Crystal record: PbV2O6 (Pmma)

PbV2O6 was derived from BaNb2O6 (Pmma) by replacing Ba by Pb, then replacing Nb by V.

We optimised the atoms and lattice with plane-wave r2SCAN in VASP, keeping the symmetry. We then ran the hybrid HSE06 (VASP) on the result.

Computing times, on virtual CPUs of a shared AMD EPYC server
Method | k-points | One run
r2SCAN (VASP) | 2×6×4 | not given
r2SCAN (GPAW) | 2×6×4 | 31 min on 8 CPUs
M08-SO (VASP) | 1×3×2 | not given
HSE06 (VASP) | 1×3×2 | not given
One run is the wall time to compute the 18-atom cell from scratch, at fixed geometry with those k-points, plus any analysis of its bands, orbitals and charges, which differs between methods.

A machine-learned potential finds that this structure, once disturbed, distorts and gains at least 58 meV per atom. Spin-orbit coupling is left out of the properties listed below, though the crystal holds Pb.

The crystal is orthorhombic (Pmma). Its primitive cell in POSCAR format:
PbV2O6
1.0
9.9144 0 0
0 3.6532 0
0 0 5.9004
O V Pb
12 4 2
Direct
0 0.5 0
0.5 0.5 0
0.25 0.5 0.8137
0.75 0.5 0.1863
0.0726 0 0.7134
0.9274 0 0.2866
0.4274 0 0.7134
0.5726 0 0.2866
0.1127 0.5 0.4042
0.8873 0.5 0.5958
0.3873 0.5 0.4042
0.6127 0.5 0.5958
0.0753 0.5 0.7207
0.9247 0.5 0.2793
0.4247 0.5 0.7207
0.5753 0.5 0.2793
0.25 0 0.2375
0.75 0 0.7625

Property | r2SCAN | HSE06
Band gap (eV) | 0.32 | 0.99
Formation energy (eV/atom) | −2.216 | n/a
Volume per atom (Å³) | 11.87 | n/a
Harmonic-mean electron mass (m_e) | 0.580 | n/a

In r2SCAN the gap is indirect; the valence edge is mainly O p; the conduction edge is mainly V d. M08-SO typically makes a semiconductor's gap 1.7 eV too wide. The hybrid M08-SO in the program VASP disagrees on the band gap, giving 3.88 eV.

A sample of this composition has been made, with a cell that fits Pnma (quoted by Sánchez Martín et al., 2024).

At 0 K, the machine-learned potential MACE-MPA-0 finds it unstable, with imaginary vibration at the zone centre (down to 371i cm⁻¹).